Relaxed structures: Ge

Superlattices of Ge and Si were built with (001) interfaces. Each has n planes of Ge and then n of Si, and n was varied. Each stands free: its atoms and lattice relaxed, so the two kinds of layer share one in-plane lattice. The two pure crystals are given unstrained, in the same structure.

Ge (Fd-3m), relaxed in LAK (VASP):
{"group": "Fd-3m", "origin": 2, "cell": {"a": 5.793}, "sites": [["Ge", "8b", 0.125, 0.125, 0.625]]}

SiGe (F-43m), 1 + 1 superlattice, relaxed in r2SCAN (VASP):
{"group": "F-43m", "cell": {"a": 5.544}, "sites": [["Ge", "4d", 0.25, 0.25, 0.75], ["Si", "4a", 0, 0, 0]]}

SiGe (F-43m), 1 + 1 superlattice, relaxed in PBEsol (GPAW):
{"group": "F-43m", "cell": {"a": 5.557}, "sites": [["Ge", "4c", 0.25, 0.25, 0.25], ["Si", "4a", 0, 0, 0]]}

SiGe (F-43m), 1 + 1 superlattice, relaxed in LAK (VASP):
{"group": "F-43m", "cell": {"a": 5.617}, "sites": [["Ge", "4c", 0.25, 0.25, 0.25], ["Si", "4a", 0, 0, 0]]}

SiGe (Pmma), 2 + 2 superlattice, relaxed in r2SCAN (VASP):
{"group": "Pmma", "cell": {"a": 3.922, "b": 3.927, "c": 5.541}, "sites": [["Ge", "2f", 0.25, 0.5, 0.3693], ["Si", "2e", 0.25, 0, 0.1198]]}

SiGe (Pmma), 2 + 2 superlattice, relaxed in PBEsol (GPAW):
{"group": "Pmma", "cell": {"a": 3.927, "b": 3.937, "c": 5.548}, "sites": [["Ge", "2f", 0.25, 0.5, 0.3692], ["Si", "2e", 0.25, 0, 0.1195]]}

SiGe (Pmma), 2 + 2 superlattice, relaxed in LAK (VASP):
{"group": "Pmma", "cell": {"a": 3.965, "b": 3.975, "c": 5.616}, "sites": [["Ge", "2f", 0.25, 0.5, 0.3681], ["Si", "2e", 0.25, 0, 0.1182]]}

SiGe (I-4m2), 3 + 3 superlattice, relaxed in r2SCAN (VASP):
{"group": "I-4m2", "cell": {"a": 3.927, "c": 16.62}, "sites": [["Ge", "2d", 0, 0.5, 0.75], ["Ge", "4e", 0, 0, 0.1633], ["Si", "2b", 0, 0, 0.5], ["Si", "4f", 0, 0.5, 0.0802]]}

SiGe (I-4m2), 3 + 3 superlattice, relaxed in LAK (VASP):
{"group": "I-4m2", "cell": {"a": 3.972, "c": 16.845}, "sites": [["Ge", "2a", 0, 0, 0], ["Ge", "4f", 0, 0.5, 0.0875], ["Si", "2d", 0, 0.5, 0.75], ["Si", "4e", 0, 0, 0.3292]]}

SiGe (Pmma), 4 + 4 superlattice, relaxed in r2SCAN (VASP):
{"group": "Pmma", "cell": {"a": 3.929, "b": 3.926, "c": 11.082}, "sites": [["Ge", "2e", 0.25, 0, 0.8051], ["Ge", "2f", 0.25, 0.5, 0.9353], ["Si", "2e", 0.25, 0, 0.3195], ["Si", "2f", 0.25, 0.5, 0.4396]]}

SiGe (Pmma), 4 + 4 superlattice, relaxed in LAK (VASP):
{"group": "Pmma", "cell": {"a": 3.974, "b": 3.97, "c": 11.234}, "sites": [["Ge", "2e", 0.25, 0, 0.8032], ["Ge", "2f", 0.25, 0.5, 0.9347], ["Si", "2e", 0.25, 0, 0.3217], ["Si", "2f", 0.25, 0.5, 0.4404]]}
